Relaxed structures: BaO

In BaO, every Ba atom was replaced by Ca or Pb. Each began in the structure of BaO, and the atoms and the lattice relaxed within its symmetry.

BaO (P63/mmc), relaxed in B1WC (VASP):
{"group": "P6_3/mmc", "cell": {"a": 3.738, "c": 6.527}, "sites": [["Ba", "2c", "1/3", "2/3", 0.25], ["O", "2a", 0, 0, 0]]}

BaO (P63/mmc), relaxed in optB88-vdW (CP2K):
{"group": "P6_3/mmc", "cell": {"a": 3.813, "c": 6.654}, "sites": [["Ba", "2c", "1/3", "2/3", 0.25], ["O", "2a", 0, 0, 0]]}

CaO (P63/mmc), relaxed in r2SCAN+SOC (our DFT code):
{"group": "P6_3/mmc", "cell": {"a": 3.307, "c": 5.803}, "sites": [["Ca", "2c", "1/3", "2/3", 0.25], ["O", "2a", 0, 0, 0]]}

CaO (P63/mmc), relaxed in B1WC (VASP):
{"group": "P6_3/mmc", "cell": {"a": 3.287, "c": 5.764}, "sites": [["Ca", "2c", "1/3", "2/3", 0.25], ["O", "2a", 0, 0, 0]]}

CaO (P63/mmc), relaxed in HSE06 (our DFT code):
{"group": "P6_3/mmc", "cell": {"a": 3.311, "c": 5.803}, "sites": [["Ca", "2c", "1/3", "2/3", 0.25], ["O", "2a", 0, 0, 0]]}

CaO (P63/mmc), relaxed in optB88-vdW (CP2K):
{"group": "P6_3/mmc", "cell": {"a": 3.318, "c": 5.818}, "sites": [["Ca", "2c", "1/3", "2/3", 0.25], ["O", "2a", 0, 0, 0]]}

PbO (P63/mmc), unstable to distortion according to a learned potential, relaxed in r2SCAN (our DFT code):
{"group": "P6_3/mmc", "cell": {"a": 3.577, "c": 6.294}, "sites": [["O", "2a", 0, 0, 0], ["Pb", "2c", "1/3", "2/3", 0.25]]}

PbO (P63/mmc), unstable to distortion according to a learned potential, relaxed in PBEsol (Quantum ESPRESSO):
{"group": "P6_3/mmc", "cell": {"a": 3.544, "c": 6.266}, "sites": [["O", "2a", 0, 0, 0], ["Pb", "2c", "1/3", "2/3", 0.25]]}

PbO (P63/mmc), unstable to distortion according to a learned potential, relaxed in LDA (GPAW):
{"group": "P6_3/mmc", "cell": {"a": 3.496, "c": 6.211}, "sites": [["O", "2a", 0, 0, 0], ["Pb", "2c", "1/3", "2/3", 0.25]]}

PbO (P63/mmc), unstable to distortion according to a learned potential, relaxed in r2SCAN+SOC (our DFT code):
{"group": "P6_3/mmc", "cell": {"a": 3.571, "c": 6.294}, "sites": [["O", "2a", 0, 0, 0], ["Pb", "2c", "1/3", "2/3", 0.25]]}

PbO (P63/mmc), unstable to distortion according to a learned potential, relaxed in B1WC (VASP):
{"group": "P6_3/mmc", "cell": {"a": 3.537, "c": 6.24}, "sites": [["O", "2a", 0, 0, 0], ["Pb", "2c", "1/3", "2/3", 0.25]]}

PbO (P63/mmc), unstable to distortion according to a learned potential, relaxed in HSE06 (our DFT code):
{"group": "P6_3/mmc", "cell": {"a": 3.578, "c": 6.285}, "sites": [["O", "2a", 0, 0, 0], ["Pb", "2c", "1/3", "2/3", 0.25]]}

PbO (P63/mmc), unstable to distortion according to a learned potential, relaxed in optB88-vdW (CP2K):
{"group": "P6_3/mmc", "cell": {"a": 3.649, "c": 6.41}, "sites": [["O", "2a", 0, 0, 0], ["Pb", "2c", "1/3", "2/3", 0.25]]}

PbO (P63/mmc), held on the lattice of BaO, relaxed in r2SCAN (our DFT code):
{"group": "P6_3/mmc", "cell": {"a": 3.787, "c": 6.617}, "sites": [["O", "2a", 0, 0, 0], ["Pb", "2c", "1/3", "2/3", 0.25]]}

PbO (P63/mmc), held on the lattice of BaO, relaxed in PBEsol (Quantum ESPRESSO):
{"group": "P6_3/mmc", "cell": {"a": 3.765, "c": 6.564}, "sites": [["O", "2a", 0, 0, 0], ["Pb", "2c", "1/3", "2/3", 0.25]]}

PbO (P63/mmc), held on the lattice of BaO, relaxed in LDA (GPAW):
{"group": "P6_3/mmc", "cell": {"a": 3.729, "c": 6.503}, "sites": [["O", "2a", 0, 0, 0], ["Pb", "2c", "1/3", "2/3", 0.25]]}

PbO (P63/mmc), held on the lattice of BaO, relaxed in r2SCAN+SOC (our DFT code):
{"group": "P6_3/mmc", "cell": {"a": 3.786, "c": 6.616}, "sites": [["O", "2a", 0, 0, 0], ["Pb", "2c", "1/3", "2/3", 0.25]]}

PbO (P63/mmc), held on the lattice of BaO, relaxed in B1WC (VASP):
{"group": "P6_3/mmc", "cell": {"a": 3.738, "c": 6.528}, "sites": [["O", "2a", 0, 0, 0], ["Pb", "2c", "1/3", "2/3", 0.25]]}

PbO (P63/mmc), held on the lattice of BaO, relaxed in HSE06 (our DFT code):
{"group": "P6_3/mmc", "cell": {"a": 3.782, "c": 6.595}, "sites": [["O", "2a", 0, 0, 0], ["Pb", "2c", "1/3", "2/3", 0.25]]}

PbO (P63/mmc), held on the lattice of BaO, relaxed in optB88-vdW (CP2K):
{"group": "P6_3/mmc", "cell": {"a": 3.813, "c": 6.654}, "sites": [["O", "2a", 0, 0, 0], ["Pb", "2c", "1/3", "2/3", 0.25]]}
